Relaxed structures: YScInGa

In YScInGa, every Sc atom was replaced by Ti, Zr or Hf. Each began in the structure of YScInGa, and the atoms and the lattice relaxed within its symmetry.

YScInGa (F-43m), relaxed in PBEsol (our DFT code):
{"group": "F-43m", "cell": {"a": 7.054}, "sites": [["Ga", "4d", 0.25, 0.25, 0.75], ["In", "4c", 0.25, 0.25, 0.25], ["Sc", "4b", 0, 0, 0.5], ["Y", "4a", 0, 0, 0]]}

YScInGa (F-43m), relaxed in SOGGA (VASP):
{"group": "F-43m", "cell": {"a": 7.035}, "sites": [["Ga", "4d", 0.25, 0.25, 0.75], ["In", "4c", 0.25, 0.25, 0.25], ["Sc", "4b", 0, 0, 0.5], ["Y", "4a", 0, 0, 0]]}

YScInGa (F-43m), relaxed in r2SCAN+D3(BJ) (our DFT code):
{"group": "F-43m", "cell": {"a": 7.088}, "sites": [["Ga", "4d", 0.25, 0.25, 0.75], ["In", "4c", 0.25, 0.25, 0.25], ["Sc", "4b", 0, 0, 0.5], ["Y", "4a", 0, 0, 0]]}

YTiInGa (F-43m), spin-polarized, not the ground state, unstable to distortion according to a learned potential, relaxed in PBEsol (our DFT code):
{"group": "F-43m", "cell": {"a": 6.887}, "sites": [["Ga", "4d", 0.25, 0.25, 0.75], ["In", "4c", 0.25, 0.25, 0.25], ["Ti", "4b", 0, 0, 0.5], ["Y", "4a", 0, 0, 0]]}

YTiInGa (F-43m), spin-polarized, not the ground state, unstable to distortion according to a learned potential, relaxed in SOGGA (VASP):
{"group": "F-43m", "cell": {"a": 6.862}, "sites": [["Ga", "4d", 0.25, 0.25, 0.75], ["In", "4c", 0.25, 0.25, 0.25], ["Ti", "4b", 0, 0, 0.5], ["Y", "4a", 0, 0, 0]]}

YTiInGa (F-43m), spin-polarized, not the ground state, unstable to distortion according to a learned potential, relaxed in r2SCAN+D3(BJ) (our DFT code):
{"group": "F-43m", "cell": {"a": 6.951}, "sites": [["Ga", "4d", 0.25, 0.25, 0.75], ["In", "4c", 0.25, 0.25, 0.25], ["Ti", "4b", 0, 0, 0.5], ["Y", "4a", 0, 0, 0]]}

YZrInGa (F-43m), unstable to distortion according to a learned potential, relaxed in PBEsol (our DFT code):
{"group": "F-43m", "cell": {"a": 7.038}, "sites": [["Ga", "4d", 0.25, 0.25, 0.75], ["In", "4c", 0.25, 0.25, 0.25], ["Y", "4a", 0, 0, 0], ["Zr", "4b", 0, 0, 0.5]]}

YZrInGa (F-43m), unstable to distortion according to a learned potential, relaxed in SOGGA (VASP):
{"group": "F-43m", "cell": {"a": 7.018}, "sites": [["Ga", "4d", 0.25, 0.25, 0.75], ["In", "4c", 0.25, 0.25, 0.25], ["Y", "4a", 0, 0, 0], ["Zr", "4b", 0, 0, 0.5]]}

YZrInGa (F-43m), unstable to distortion according to a learned potential, relaxed in r2SCAN+D3(BJ) (our DFT code):
{"group": "F-43m", "cell": {"a": 7.075}, "sites": [["Ga", "4d", 0.25, 0.25, 0.75], ["In", "4c", 0.25, 0.25, 0.25], ["Y", "4a", 0, 0, 0], ["Zr", "4b", 0, 0, 0.5]]}

YHfInGa (F-43m), unstable to distortion according to a learned potential, relaxed in PBEsol (our DFT code):
{"group": "F-43m", "cell": {"a": 7.013}, "sites": [["Ga", "4d", 0.25, 0.25, 0.75], ["Hf", "4b", 0, 0, 0.5], ["In", "4c", 0.25, 0.25, 0.25], ["Y", "4a", 0, 0, 0]]}

YHfInGa (F-43m), unstable to distortion according to a learned potential, relaxed in SOGGA (VASP):
{"group": "F-43m", "cell": {"a": 6.99}, "sites": [["Ga", "4d", 0.25, 0.25, 0.75], ["Hf", "4b", 0, 0, 0.5], ["In", "4c", 0.25, 0.25, 0.25], ["Y", "4a", 0, 0, 0]]}

YHfInGa (F-43m), unstable to distortion according to a learned potential, relaxed in r2SCAN+D3(BJ) (our DFT code):
{"group": "F-43m", "cell": {"a": 7.043}, "sites": [["Ga", "4d", 0.25, 0.25, 0.75], ["Hf", "4b", 0, 0, 0.5], ["In", "4c", 0.25, 0.25, 0.25], ["Y", "4a", 0, 0, 0]]}

YTiInGa (F-43m), held on the lattice of YScInGa, spin-polarized, relaxed in r2SCAN (our DFT code):
{"group": "F-43m", "cell": {"a": 7.133}, "sites": [["Ga", "4d", 0.25, 0.25, 0.75], ["In", "4c", 0.25, 0.25, 0.25], ["Ti", "4b", 0, 0, 0.5], ["Y", "4a", 0, 0, 0]]}

YTiInGa (F-43m), held on the lattice of YScInGa, spin-polarized, relaxed in PBEsol (our DFT code):
{"group": "F-43m", "cell": {"a": 7.054}, "sites": [["Ga", "4d", 0.25, 0.25, 0.75], ["In", "4c", 0.25, 0.25, 0.25], ["Ti", "4b", 0, 0, 0.5], ["Y", "4a", 0, 0, 0]]}

YTiInGa (F-43m), held on the lattice of YScInGa, spin-polarized, relaxed in SOGGA (VASP):
{"group": "F-43m", "cell": {"a": 7.035}, "sites": [["Ga", "4d", 0.25, 0.25, 0.75], ["In", "4c", 0.25, 0.25, 0.25], ["Ti", "4b", 0, 0, 0.5], ["Y", "4a", 0, 0, 0]]}

YTiInGa (F-43m), held on the lattice of YScInGa, spin-polarized, relaxed in r2SCAN+D3(BJ) (our DFT code):
{"group": "F-43m", "cell": {"a": 7.088}, "sites": [["Ga", "4d", 0.25, 0.25, 0.75], ["In", "4c", 0.25, 0.25, 0.25], ["Ti", "4b", 0, 0, 0.5], ["Y", "4a", 0, 0, 0]]}
